Computed properties of Y2CuZnP2O2 (P-4m2)

This crystal was modelled from Y2CuZnAs2O2 (P-4m2) by replacing As by P.

How was it computed?
Our DFT code relaxed the cell in r2SCAN, with our DFT code's soft PAW datasets, plane waves to 500 eV, Gaussian smearing of 0.1 eV. A copy was also relaxed with the hybrid HSE06 (our DFT code), PBEsol (our DFT code) and PBEsol+U (VASP; U = 4 eV on Cu d, U = 7.5 eV on Zn d).

Computing times, on virtual CPUs of a shared AMD EPYC server
Method | k-points | One run
r2SCAN (our DFT code) | 10×10×4 | 86 s on 1 CPU
PBEsol (our DFT code) | 10×10×4 | 36 s on 1 CPU
PBEsol+U (VASP) | 10×10×4 | not given
r2SCAN+rVV10 (our DFT code) | 10×10×4 | 58 s on 1 CPU
HSE06 (our DFT code) | 8×8×3 | 92 s on 2 CPUs
One run is the wall time to compute the 8-atom cell from scratch, at fixed geometry with those k-points, plus any analysis of its bands, orbitals and charges, which differs between methods.

The formation energy's elemental references include orthorhombic P. HSE06 tends to make a metal's bands too wide and its moments too large, so a GGA is often nearer to measurement. The density of states is a broadened average over interpolated bands, and can be 20% or more from the value at the Fermi level itself.

Where are the atoms?
The crystal is tetragonal (P-4m2). Its primitive cell in POSCAR format:
Y2CuZnP2O2
1.0
0 -2.7023 2.7023
0 2.7023 2.7023
-8.6867 0 0
O Cu Zn P Y
2 1 1 2 2
Direct
0.5 0.5 0.5
0 0 0.5
0 0 0
0.5 0.5 0
0 0.5 0.8312
0.5 0 0.1688
0 0.5 0.3699
0.5 0 0.6301

What does the calculation predict?
Property | r2SCAN | HSE06 | PBEsol | PBEsol+U
Formation energy (eV/atom) | −1.995 | −1.901 | −1.854 | n/a
Volume per atom (Å³) | 15.86 | 15.94 | 15.35 | 15.24
Bulk modulus (GPa) | n/a | 89 | 91 | n/a
Density of states at E_F (states/eV per atom) | 0.21 | 0.16 | 0.23 | 0.23
Shear modulus (GPa) | n/a | 43 | 44 | n/a
Debye temperature from elasticity (K) | n/a | 378 | 382 | n/a
Highest phonon at Γ (cm⁻¹) | 548 | 548 | 543 | n/a

It has no band gap in r2SCAN, and the states at the Fermi level are mainly P p. It has none in HSE06 either.

What is known of its stability?
At 0 K, r2SCAN finds no imaginary vibration at the zone centre.